Relaxed structures: Zr3Sn

In Zr3Sn, one Sn atom in 8 was replaced by As or In. All runs used one cell of 32 atoms, in which the atoms and the lattice relaxed.

Zr3Sn (Pm-3m), relaxed in HSE06:
{"group": "Pm-3m", "cell": {"a": 4.462}, "sites": [["Sn", "1a", 0, 0, 0], ["Zr", "3c", 0, 0.5, 0.5]]}

As substituting for Sn in Zr3Sn (Pm-3m), 1 in 8, relaxed in r2SCAN:
{"group": "Pm-3m", "cell": {"a": 8.897}, "sites": [["As", "1a", 0, 0, 0], ["Sn", "1b", 0.5, 0.5, 0.5], ["Sn", "3c", 0, 0.5, 0.5], ["Sn", "3d", 0, 0, 0.5], ["Zr", "12i", 0, 0.2429, 0.2429], ["Zr", "12j", 0.247, 0.247, 0.5]]}

As substituting for Sn in Zr3Sn (Pm-3m), 1 in 8, relaxed in PBEsol:
{"group": "Pm-3m", "cell": {"a": 8.789}, "sites": [["As", "1a", 0, 0, 0], ["Sn", "1b", 0.5, 0.5, 0.5], ["Sn", "3c", 0, 0.5, 0.5], ["Sn", "3d", 0, 0, 0.5], ["Zr", "12i", 0, 0.2419, 0.2419], ["Zr", "12j", 0.2465, 0.2465, 0.5]]}

As substituting for Sn in Zr3Sn (Pm-3m), 1 in 8, relaxed in HSE06:
{"group": "Pm-3m", "cell": {"a": 8.881}, "sites": [["As", "1a", 0, 0, 0], ["Sn", "1b", 0.5, 0.5, 0.5], ["Sn", "3c", 0, 0.5, 0.5], ["Sn", "3d", 0, 0, 0.5], ["Zr", "12i", 0, 0.2431, 0.2431], ["Zr", "12j", 0.2471, 0.2471, 0.5]]}

In substituting for Sn in Zr3Sn (Pm-3m), 1 in 8, relaxed in r2SCAN:
{"group": "Pm-3m", "cell": {"a": 8.936}, "sites": [["In", "1a", 0, 0, 0], ["Sn", "1b", 0.5, 0.5, 0.5], ["Sn", "3c", 0, 0.5, 0.5], ["Sn", "3d", 0, 0, 0.5], ["Zr", "12i", 0, 0.2503, 0.2503], ["Zr", "12j", 0.2501, 0.2501, 0.5]]}

In substituting for Sn in Zr3Sn (Pm-3m), 1 in 8, relaxed in PBEsol:
{"group": "Pm-3m", "cell": {"a": 8.824}, "sites": [["In", "1a", 0, 0, 0], ["Sn", "1b", 0.5, 0.5, 0.5], ["Sn", "3c", 0, 0.5, 0.5], ["Sn", "3d", 0, 0, 0.5], ["Zr", "12i", 0, 0.2505, 0.2505], ["Zr", "12j", 0.2501, 0.2501, 0.5]]}

In substituting for Sn in Zr3Sn (Pm-3m), 1 in 8, relaxed in HSE06:
{"group": "Pm-3m", "cell": {"a": 8.923}, "sites": [["In", "1a", 0, 0, 0], ["Sn", "1b", 0.5, 0.5, 0.5], ["Sn", "3c", 0, 0.5, 0.5], ["Sn", "3d", 0, 0, 0.5], ["Zr", "12i", 0, 0.2503, 0.2503], ["Zr", "12j", 0.2501, 0.2501, 0.5]]}
